Relaxed structures: ScInAl4N6

Biaxial strain was applied to ScInAl4N6 in the (010) plane. Positive strain is tensile. Indices refer to the conventional cell of the ordered crystal (Cm). On the hexagonal axes of the simpler crystal in which Al and Sc aren't told apart, (010) is of the type {10-10}. The atoms and the rest of the lattice relaxed, so that the only stress is the imposed one.

ScInAl4N6 (Cm), -1.5% biaxial strain in the (010) plane, relaxed in PBEsol (GPAW):
{"group": "Cm", "cell": {"a": 5.547, "b": 9.922, "c": 5.035, "beta": 90.16}, "sites": [["Al", "4b", 0.1629, 0.1712, 0.0111], ["Al", "4b", 0.336, 0.3292, 0.5098], ["In", "2a", 0.3234, 0, 0.5205], ["N", "2a", 0.2046, 0.5, 0.6045], ["N", "2a", 0.3044, 0, 0.0874], ["N", "4b", 0.1531, 0.1836, 0.6369], ["N", "4b", 0.343, 0.3195, 0.1353], ["Sc", "2a", 0.1775, 0.5, 0.0255]]}

ScInAl4N6 (Cm), -0.75% biaxial strain in the (010) plane, relaxed in PBEsol (GPAW):
{"group": "Cm", "cell": {"a": 5.589, "b": 9.855, "c": 5.074, "beta": 90.16}, "sites": [["Al", "4b", 0.1625, 0.1712, 0.0105], ["Al", "4b", 0.3365, 0.3292, 0.5092], ["In", "2a", 0.3245, 0, 0.5188], ["N", "2a", 0.203, 0.5, 0.6057], ["N", "2a", 0.3058, 0, 0.0885], ["N", "4b", 0.1518, 0.1837, 0.6378], ["N", "4b", 0.3444, 0.3195, 0.1362], ["Sc", "2a", 0.1763, 0.5, 0.0235]]}

ScInAl4N6 (Cm), +0.75% biaxial strain in the (010) plane, relaxed in PBEsol (GPAW):
{"group": "Cm", "cell": {"a": 5.674, "b": 9.734, "c": 5.151, "beta": 90.16}, "sites": [["Al", "4b", 0.1627, 0.1708, 0.4917], ["Al", "4b", 0.3382, 0.3288, 0.9904], ["In", "2a", 0.1735, 0.5, 0.4844], ["N", "2a", 0.1916, 0.5, 0.9093], ["N", "2a", 0.2999, 0, 0.3922], ["N", "4b", 0.1532, 0.1802, 0.8622], ["N", "4b", 0.3506, 0.3161, 0.3606], ["Sc", "2a", 0.3257, 0, 0.9801]]}

ScInAl4N6 (Cm), +1.5% biaxial strain in the (010) plane, relaxed in PBEsol (GPAW):
{"group": "Cm", "cell": {"a": 5.716, "b": 9.68, "c": 5.189, "beta": 90.16}, "sites": [["Al", "4b", 0.1624, 0.1708, 0.4921], ["Al", "4b", 0.3385, 0.3289, 0.9908], ["In", "2a", 0.1725, 0.5, 0.4857], ["N", "2a", 0.1905, 0.5, 0.9082], ["N", "2a", 0.3011, 0, 0.3913], ["N", "4b", 0.1522, 0.1801, 0.8616], ["N", "4b", 0.3515, 0.316, 0.36], ["Sc", "2a", 0.3266, 0, 0.9817]]}

ScInAl4N6 (Cm), +1.5% biaxial strain in the (010) plane, other dimensions held, relaxed in PBEsol (GPAW):
{"group": "Cm", "cell": {"a": 5.716, "b": 9.792, "c": 5.189, "beta": 90.16}, "sites": [["Al", "4b", 0.1626, 0.1708, 0.4918], ["Al", "4b", 0.3382, 0.3289, 0.9905], ["In", "2a", 0.1734, 0.5, 0.4846], ["N", "2a", 0.1914, 0.5, 0.9088], ["N", "2a", 0.3, 0, 0.3918], ["N", "4b", 0.1533, 0.1801, 0.8622], ["N", "4b", 0.3506, 0.3161, 0.3605], ["Sc", "2a", 0.3259, 0, 0.9807]]}
